Relaxed structures: Ta5Sb4

Films of Ta5Sb4 with (001) faces were cut to different thicknesses. Each has the bulk's composition, and bare surfaces. The in-plane lattice was held at the bulk's, and all atoms relaxed.

The (001) surface of Ta5Sb4 (I4/m), 3.5 Å film, relaxed in r2SCAN:
18
Lattice="10.3089 0 0 0 10.3089 0 0 0 14.7612" pbc="T T F"
Sb 6.187 2.117 5.946
Sb 2.117 4.122 5.946
Ta 5.154 5.154 5.879
Sb 8.192 6.187 5.946
Sb 4.122 8.192 5.946
Ta 8.45 0.918 7.27
Ta 0.918 1.859 7.27
Ta 9.391 8.45 7.27
Ta 1.859 9.391 7.27
Ta 4.237 3.296 7.491
Ta 7.013 4.237 7.491
Ta 3.296 6.072 7.491
Ta 6.072 7.013 7.491
Sb 3.037 1.032 8.815
Sb 9.277 3.037 8.815
Sb 1.032 7.272 8.815
Sb 7.272 9.277 8.815
Ta 0 0 8.883

The (001) surface of Ta5Sb4 (I4/m), 3.5 Å film, relaxed in PBEsol:
18
Lattice="10.2277 0 0 0 10.2277 0 0 0 14.7612" pbc="T T F"
Ta 5.114 5.114 5.923
Sb 6.053 2.041 6.042
Sb 2.041 4.174 6.042
Sb 8.187 6.053 6.042
Sb 4.174 8.187 6.042
Ta 8.415 0.958 7.208
Ta 0.958 1.813 7.208
Ta 9.269 8.415 7.208
Ta 1.813 9.269 7.208
Ta 4.156 3.301 7.554
Ta 6.927 4.156 7.554
Ta 3.301 6.072 7.554
Ta 6.072 6.927 7.554
Sb 3.073 0.94 8.719
Sb 9.288 3.073 8.719
Sb 0.94 7.155 8.719
Sb 7.155 9.288 8.719
Ta 0 0 8.838

The (001) surface of Ta5Sb4 (I4/m), 5.3 Å film, relaxed in r2SCAN:
27
Lattice="10.3089 0 0 0 10.3089 0 0 0 16.5224" pbc="T T F"
Sb 5.911 2.478 6.114
Sb 2.478 4.398 6.114
Sb 7.831 5.911 6.114
Sb 4.398 7.831 6.114
Ta 5.154 5.154 6.683
Ta 8.355 1.448 6.947
Ta 1.448 1.954 6.947
Ta 8.861 8.355 6.947
Ta 1.954 8.861 6.947
Ta 0 0 8.261
Sb 3.517 0.436 8.261
Ta 3.829 3.195 8.261
Sb 9.873 3.517 8.261
Ta 7.114 3.829 8.261
Ta 3.195 6.48 8.261
Sb 0.436 6.792 8.261
Ta 6.48 7.114 8.261
Sb 6.792 9.873 8.261
Ta 8.355 1.448 9.576
Ta 1.448 1.954 9.576
Ta 8.861 8.355 9.576
Ta 1.954 8.861 9.576
Ta 5.154 5.154 9.839
Sb 5.911 2.478 10.408
Sb 2.478 4.398 10.408
Sb 7.831 5.911 10.408
Sb 4.398 7.831 10.408

The (001) surface of Ta5Sb4 (I4/m), 5.3 Å film, relaxed in PBEsol:
27
Lattice="10.2277 0 0 0 10.2277 0 0 0 16.5224" pbc="T T F"
Sb 5.81 2.414 6.153
Sb 2.414 4.417 6.153
Sb 7.814 5.81 6.153
Sb 4.417 7.814 6.153
Ta 5.114 5.114 6.706
Ta 8.302 1.452 6.952
Ta 1.452 1.926 6.952
Ta 8.776 8.302 6.952
Ta 1.926 8.776 6.952
Ta 0 0 8.261
Sb 3.527 0.405 8.261
Ta 3.776 3.18 8.261
Sb 9.822 3.527 8.261
Ta 7.047 3.776 8.261
Ta 3.18 6.451 8.261
Sb 0.405 6.7 8.261
Ta 6.451 7.047 8.261
Sb 6.7 9.822 8.261
Ta 8.302 1.452 9.57
Ta 1.452 1.926 9.57
Ta 8.776 8.302 9.57
Ta 1.926 8.776 9.57
Ta 5.114 5.114 9.816
Sb 5.81 2.414 10.37
Sb 2.414 4.417 10.37
Sb 7.814 5.81 10.37
Sb 4.417 7.814 10.37

The (001) surface of Ta5Sb4 (I4/m), 7.0 Å film, relaxed in r2SCAN:
36
Lattice="10.3089 0 0 0 10.3089 0 0 0 18.2836" pbc="T T F"
Sb 6.059 2.376 6.099
Sb 2.376 4.249 6.099
Sb 7.933 6.059 6.099
Sb 4.249 7.933 6.099
Ta 5.154 5.154 6.531
Ta 8.591 1.156 6.629
Ta 1.156 1.718 6.629
Ta 9.153 8.591 6.629
Ta 1.718 9.153 6.629
Ta 3.899 3.23 8.179
Ta 7.079 3.899 8.179
Ta 3.23 6.41 8.179
Ta 6.41 7.079 8.179
Sb 3.075 0.567 8.283
Sb 9.742 3.075 8.283
Sb 0.567 7.234 8.283
Sb 7.234 9.742 8.283
Ta 0 0 8.462
Ta 5.154 5.154 9.821
Sb 5.722 2.08 10.001
Sb 2.08 4.587 10.001
Sb 8.229 5.722 10.001
Sb 4.587 8.229 10.001
Ta 8.385 1.255 10.104
Ta 1.255 1.924 10.104
Ta 9.054 8.385 10.104
Ta 1.924 9.054 10.104
Ta 3.999 3.436 11.655
Ta 6.873 3.999 11.655
Ta 3.436 6.31 11.655
Ta 6.31 6.873 11.655
Ta 0 0 11.753
Sb 2.779 0.905 12.185
Sb 9.404 2.779 12.185
Sb 0.905 7.53 12.185
Sb 7.53 9.404 12.185

The (001) surface of Ta5Sb4 (I4/m), 7.0 Å film, relaxed in PBEsol:
36
Lattice="10.2277 0 0 0 10.2277 0 0 0 18.2836" pbc="T T F"
Sb 5.932 2.29 6.216
Sb 2.29 4.296 6.216
Sb 7.938 5.932 6.216
Sb 4.296 7.938 6.216
Ta 5.114 5.114 6.603
Ta 8.505 1.188 6.676
Ta 1.188 1.722 6.676
Ta 9.04 8.505 6.676
Ta 1.722 9.04 6.676
Ta 3.841 3.209 8.233
Ta 7.019 3.841 8.233
Ta 3.209 6.387 8.233
Ta 6.387 7.019 8.233
Sb 3.126 0.533 8.267
Sb 9.695 3.126 8.267
Sb 0.533 7.102 8.267
Sb 7.102 9.695 8.267
Ta 0 0 8.444
Ta 5.114 5.114 9.839
Sb 5.647 1.988 10.017
Sb 1.988 4.581 10.017
Sb 8.24 5.647 10.017
Sb 4.581 8.24 10.017
Ta 8.323 1.273 10.05
Ta 1.273 1.905 10.05
Ta 8.954 8.323 10.05
Ta 1.905 8.954 10.05
Ta 3.926 3.391 11.607
Ta 6.836 3.926 11.607
Ta 3.391 6.301 11.607
Ta 6.301 6.836 11.607
Ta 0 0 11.681
Sb 2.824 0.818 12.067
Sb 9.41 2.824 12.067
Sb 0.818 7.404 12.067
Sb 7.404 9.41 12.067
